Relaxed structures: BiFeO3

In BiFeO3, every Bi atom was replaced by Sc or La. Each began in the structure of BiFeO3, and the atoms and the lattice relaxed within its symmetry.

BiFeO3 (P4mm), spin-polarized, unstable to distortion according to a learned potential, relaxed in LDA+U (GPAW):
{"group": "P4mm", "cell": {"a": 3.677, "c": 4.664}, "sites": [["Bi", "1a", 0, 0, 0.9971], ["Fe", "1b", 0.5, 0.5, 0.4317], ["O", "1b", 0.5, 0.5, 0.8257], ["O", "2c", 0, 0.5, 0.2885]]}

ScFeO3 (P4mm), spin-polarized, unstable to distortion according to a learned potential, relaxed in r2SCAN+rVV10 (VASP):
{"group": "P4mm", "cell": {"a": 3.518, "c": 4.814}, "sites": [["Fe", "1b", 0.5, 0.5, 0.5642], ["O", "1b", 0.5, 0.5, 0.1807], ["O", "2c", 0, 0.5, 0.7293], ["Sc", "1a", 0, 0, 0.9651]]}

ScFeO3 (P4mm), spin-polarized, unstable to distortion according to a learned potential, relaxed in rev-vdW-DF2 (VASP):
{"group": "P4mm", "cell": {"a": 3.512, "c": 4.852}, "sites": [["Fe", "1b", 0.5, 0.5, 0.5633], ["O", "1b", 0.5, 0.5, 0.1801], ["O", "2c", 0, 0.5, 0.7294], ["Sc", "1a", 0, 0, 0.9663]]}

ScFeO3 (P4mm), spin-polarized, unstable to distortion according to a learned potential, relaxed in LDA+U (GPAW):
{"group": "P4mm", "cell": {"a": 3.479, "c": 4.786}, "sites": [["Fe", "1a", 0, 0, 0.4375], ["O", "1a", 0, 0, 0.8222], ["O", "2c", 0, 0.5, 0.2675], ["Sc", "1b", 0.5, 0.5, 0.0368]]}

LaFeO3 (P4mm), spin-polarized, unstable to distortion according to a learned potential, relaxed in r2SCAN+rVV10 (VASP):
{"group": "P4mm", "cell": {"a": 3.893, "c": 3.938}, "sites": [["Fe", "1a", 0, 0, 0.3763], ["La", "1b", 0.5, 0.5, 0.9024], ["O", "1a", 0, 0, 0.8626], ["O", "2c", 0, 0.5, 0.3451]]}

LaFeO3 (P4mm), spin-polarized, unstable to distortion according to a learned potential, relaxed in rev-vdW-DF2 (VASP):
{"group": "P4mm", "cell": {"a": 3.835, "c": 4.132}, "sites": [["Fe", "1b", 0.5, 0.5, 0.3944], ["La", "1a", 0, 0, 0.9305], ["O", "1b", 0.5, 0.5, 0.855], ["O", "2c", 0, 0.5, 0.3258]]}
